Computed properties of Ti4PtGa (I422)

This crystal was built from Zr4PtGa (I422) by replacing Zr by Ti.

Structure relaxed by r2SCAN in the program VASP. Relaxed separately: PBEsol (Quantum ESPRESSO) and the machine-learned potential PET-OMAD-S.

Computing times, on virtual CPUs of a shared AMD EPYC server
Method | k-points | One run
r2SCAN (VASP) | 8×8×8 | not given
r2SCAN (GPAW) | 8×8×8 | 2.8 min on 8 CPUs
PBEsol (Quantum ESPRESSO) | 8×8×8 | not given
MS-B86bl (VASP) | 8×8×8 | not given
PET-OMAD-S | n/a | under 1 s on 1 CPU
PBEsol+DMFT (w2dynamics) | 8×8×8 | not given
One run is the wall time to compute the 6-atom cell from scratch, at fixed geometry with those k-points, plus any analysis of its bands, orbitals and charges, which differs between methods. DMFT's k-points and times are for primitive cells, which can have fewer atoms, and one run covers its bands and all the iterations of its loop.

The density of states is a broadened average over interpolated bands, and can be 20% or more from the value at the Fermi level itself.

The crystal is tetragonal (I422). Its primitive cell in POSCAR format:
Ti4PtGa
1.0
-3.127 3.127 2.5561
3.127 -3.127 2.5561
3.127 3.127 -2.5561
Ga Ti Pt
1 4 1
Direct
0.5 0.5 0
0.903 0.403 0.806
0.403 0.597 0.5
0.597 0.097 0.194
0.097 0.903 0.5
0 0 0

Property | Method and value
Formation energy (eV/atom) | r2SCAN gives −0.496, PBEsol gives −0.459, PET-OMAD-S gives −0.443
Volume per atom (Å³) | r2SCAN gives 16.66, PBEsol gives 16.25, PET-OMAD-S gives 16.23
Bulk modulus (GPa) | PET-OMAD-S gives 133
Density of states at E_F (states/eV per atom) | r2SCAN gives 1.23, PBEsol gives 1.28

It has no band gap in r2SCAN, and the states at the Fermi level are mainly Ti d. Dynamical mean-field theory (PBEsol+DMFT in w2dynamics; U = 3.7 eV and J = 0.57 eV on Ti d) describes the paramagnet at 600 K. Such results depend on U and J. The paramagnet is a Fermi liquid. It has a mass enhancement of 1.2 and no large unscreened d moment.

At 0 K, PET-OMAD-S finds no imaginary vibration in a supercell of 48 atoms.